Relaxed structures: CrIr2Rh

One point defect at a time was put into CrIr2Rh: Cr vacancy; Rh-on-Cr antisite; Ir vacancy. The perfect cell has 32 atoms. Its lattice was held, and the atoms relaxed.

CrIr2Rh (I4/mmm), spin-polarized, relaxed in r2SCAN:
{"group": "I4/mmm", "cell": {"a": 3.799, "c": 7.572}, "sites": [["Cr", "2a", 0, 0, 0], ["Ir", "4d", 0, 0.5, 0.25], ["Rh", "2b", 0, 0, 0.5]]}

A neutral Cr vacancy in CrIr2Rh (I4/mmm), 32-atom cell, spin-polarized, relaxed in r2SCAN:
{"group": "I4/mmm", "cell": {"a": 7.597, "c": 15.143}, "sites": [["Cr", "2b", 0, 0, 0.5], ["Cr", "4c", 0, 0.5, 0], ["Cr", "8f", 0.25, 0.25, 0.25], ["Ir", "16n", 0, 0.2471, 0.1235], ["Ir", "16n", 0, 0.2498, 0.3749], ["Rh", "4d", 0, 0.5, 0.25], ["Rh", "4e", 0, 0, 0.2492], ["Rh", "8h", 0.2495, 0.2495, 0.5]]}

A neutral Cr vacancy in CrIr2Rh (I4/mmm), 32-atom cell, spin-polarized, relaxed in PBEsol:
{"group": "I4/mmm", "cell": {"a": 7.546, "c": 14.945}, "sites": [["Cr", "2b", 0, 0, 0.5], ["Cr", "4c", 0, 0.5, 0], ["Cr", "8f", 0.25, 0.25, 0.25], ["Ir", "16n", 0, 0.2491, 0.1259], ["Ir", "16n", 0, 0.2496, 0.3754], ["Rh", "4d", 0, 0.5, 0.25], ["Rh", "4e", 0, 0, 0.2492], ["Rh", "8h", 0.2497, 0.2497, 0.5]]}

A neutral Rh-on-Cr antisite in CrIr2Rh (I4/mmm), 32-atom cell, spin-polarized, relaxed in r2SCAN:
{"group": "I4/mmm", "cell": {"a": 7.597, "c": 15.143}, "sites": [["Cr", "2b", 0, 0, 0.5], ["Cr", "4c", 0, 0.5, 0], ["Cr", "8f", 0.25, 0.25, 0.25], ["Ir", "16n", 0, 0.2494, 0.3752], ["Ir", "16n", 0, 0.2513, 0.1259], ["Rh", "2a", 0, 0, 0], ["Rh", "4d", 0, 0.5, 0.25], ["Rh", "4e", 0, 0, 0.2502], ["Rh", "8h", 0.2484, 0.2484, 0.5]]}

A neutral Rh-on-Cr antisite in CrIr2Rh (I4/mmm), 32-atom cell, spin-polarized, relaxed in PBEsol:
{"group": "I4/mmm", "cell": {"a": 7.546, "c": 14.945}, "sites": [["Cr", "2b", 0, 0, 0.5], ["Cr", "4c", 0, 0.5, 0], ["Cr", "8f", 0.25, 0.25, 0.25], ["Ir", "16n", 0, 0.2493, 0.3753], ["Ir", "16n", 0, 0.2515, 0.1269], ["Rh", "2a", 0, 0, 0], ["Rh", "4d", 0, 0.5, 0.25], ["Rh", "4e", 0, 0, 0.25], ["Rh", "8h", 0.2473, 0.2473, 0.5]]}

A neutral Ir vacancy in CrIr2Rh (I4/mmm), 32-atom cell, spin-polarized, relaxed in r2SCAN:
{"group": "I-4m2", "cell": {"a": 7.597, "c": 15.143}, "sites": [["Cr", "8i", 0, 0.2473, 0.8772], ["Cr", "8i", 0, 0.2521, 0.3741], ["Ir", "2a", 0, 0, 0], ["Ir", "2b", 0, 0, 0.5], ["Ir", "2d", 0, 0.5, 0.75], ["Ir", "4e", 0, 0, 0.2485], ["Ir", "4f", 0, 0.5, 0.0033], ["Ir", "8g", 0.2499, 0.2499, 0], ["Ir", "8h", 0.2486, 0.2514, 0.75], ["Rh", "8i", 0, 0.2506, 0.6244], ["Rh", "8i", 0, 0.2535, 0.1282]]}

A neutral Ir vacancy in CrIr2Rh (I4/mmm), 32-atom cell, spin-polarized, relaxed in PBEsol:
{"group": "I-4m2", "cell": {"a": 7.546, "c": 14.945}, "sites": [["Cr", "8i", 0, 0.2467, 0.8759], ["Cr", "8i", 0, 0.2498, 0.3744], ["Ir", "2a", 0, 0, 0], ["Ir", "2b", 0, 0, 0.5], ["Ir", "2d", 0, 0.5, 0.75], ["Ir", "4e", 0, 0, 0.248], ["Ir", "4f", 0, 0.5, 0.0031], ["Ir", "8g", 0.2494, 0.2494, 0], ["Ir", "8h", 0.2496, 0.2504, 0.75], ["Rh", "8i", 0, 0.2519, 0.6245], ["Rh", "8i", 0, 0.2557, 0.1278]]}
